Relaxed structures: In2GeSiO7

One point defect at a time was put into In2GeSiO7: O vacancy (site 3 of 5); O vacancy (site 5 of 5); Ge interstitial. The perfect cell has 33 atoms. Its lattice was held, and the atoms relaxed.

A neutral O vacancy (site 3 of 5) in In2GeSiO7 (Cm), 33-atom cell, relaxed in PBEsol (VASP):
32
Lattice="-5.5715 0 -4.7662 -4.3285 -4.3852 4.7239 -4.3285 4.3852 4.7239" pbc="T T T"
Ge -4.959 0 -2.736
Si -7.46 0 -2.015
O -3.908 0 -1.273
O -7.74 -1.344 -1.097
O -7.74 1.344 -1.097
In -6.616 -2.737 0.062
In -6.616 2.737 0.062
O -8.667 -2.98 0.995
O -5.193 -1.472 1.029
O -5.193 1.472 1.029
O -8.667 2.98 0.995
O -2.706 0 1.328
O -9.601 0 1.364
Ge -5.513 0 1.924
O -7.198 0 2.303
Si -8.749 0 2.789
O -11.321 0 3.471
O -4.657 0 3.457
O -5.67 -3.018 3.642
O -5.67 3.018 3.642
O -8.98 -1.366 3.685
O -8.98 1.366 3.685
In -7.622 -2.716 4.654
In -4.31 -1.687 4.694
In -4.31 1.687 4.694
In -7.622 2.716 4.654
O -6.253 -1.47 5.686
O -6.253 1.47 5.686
O -10.559 0 6.094
Ge -6.462 0 6.635
O -8.149 0 7.066
Si -9.697 0 7.488

A neutral O vacancy (site 5 of 5) in In2GeSiO7 (Cm), 33-atom cell, relaxed in PBEsol (VASP):
32
Lattice="-5.5715 0 -4.7662 -4.3285 -4.3852 4.7239 -4.3285 4.3852 4.7239" pbc="T T T"
Ge -4.503 0 -2.799
O -6.188 0 -2.481
Si -7.707 0 -1.93
O -3.654 0 -1.272
O -7.908 -1.37 -1.025
O -7.908 1.37 -1.025
In -6.562 -2.746 0.031
In -9.87 -1.701 -0.036
In -9.87 1.701 -0.036
In -6.562 2.746 0.031
O -8.497 -2.915 1.03
O -5.184 -1.473 0.967
O -5.184 1.473 0.967
O -8.497 2.915 1.03
O -9.611 0 1.39
O -3.029 0 1.437
Ge -5.423 0 1.899
O -7.148 0 2.2
Si -8.665 0 2.742
O -11.513 0 3.515
O -4.768 0 3.523
O -5.628 -3.028 3.632
O -5.628 3.028 3.632
O -8.937 -1.35 3.658
O -8.937 1.35 3.658
In -7.587 -2.684 4.698
In -7.587 2.684 4.698
O -6.224 -1.494 5.743
O -6.224 1.494 5.743
Ge -6.546 0 6.63
O -8.308 0 6.719
Si -9.812 0 7.374

A neutral Ge interstitial in In2GeSiO7 (Cm), 33-atom cell, relaxed in PBEsol (VASP):
34
Lattice="-5.5715 0 -4.7662 -4.3285 -4.3852 4.7239 -4.3285 4.3852 4.7239" pbc="T T T"
Ge -4.515 0.105 -2.89
O -6.23 0.349 -2.735
Si -7.609 0.201 -1.929
O -3.907 -0.034 -1.261
O -7.973 1.552 -1.084
O -7.663 -1.042 -0.899
In -6.668 -2.673 -0.06
In -6.594 2.74 0
In -9.848 1.667 0.064
O -8.519 -2.846 0.895
O -5.26 1.449 0.901
O -8.55 2.932 1.083
O -5.678 -1.416 1.336
O -9.553 -0.209 1.267
O -3.14 0.008 1.611
Ge -3.691 -1.964 1.752
Ge -5.682 0.182 2.023
O -7.335 0.622 2.483
Si -8.856 -0.022 2.719
O -9.403 1.36 3.423
O -5.514 2.828 3.442
O -11.572 -0.101 3.519
O -4.978 0.093 3.609
O -5.672 -3.314 3.749
O -8.886 -1.351 3.662
In -7.562 2.362 3.999
In -4.309 -1.769 4.458
In -7.618 -2.837 4.704
O -6.225 -1.567 5.604
O -6.016 1.482 6.029
O -10.671 0.001 6.099
Ge -6.408 -0.138 6.593
O -8.203 -0.032 6.685
Si -9.668 -0.116 7.398
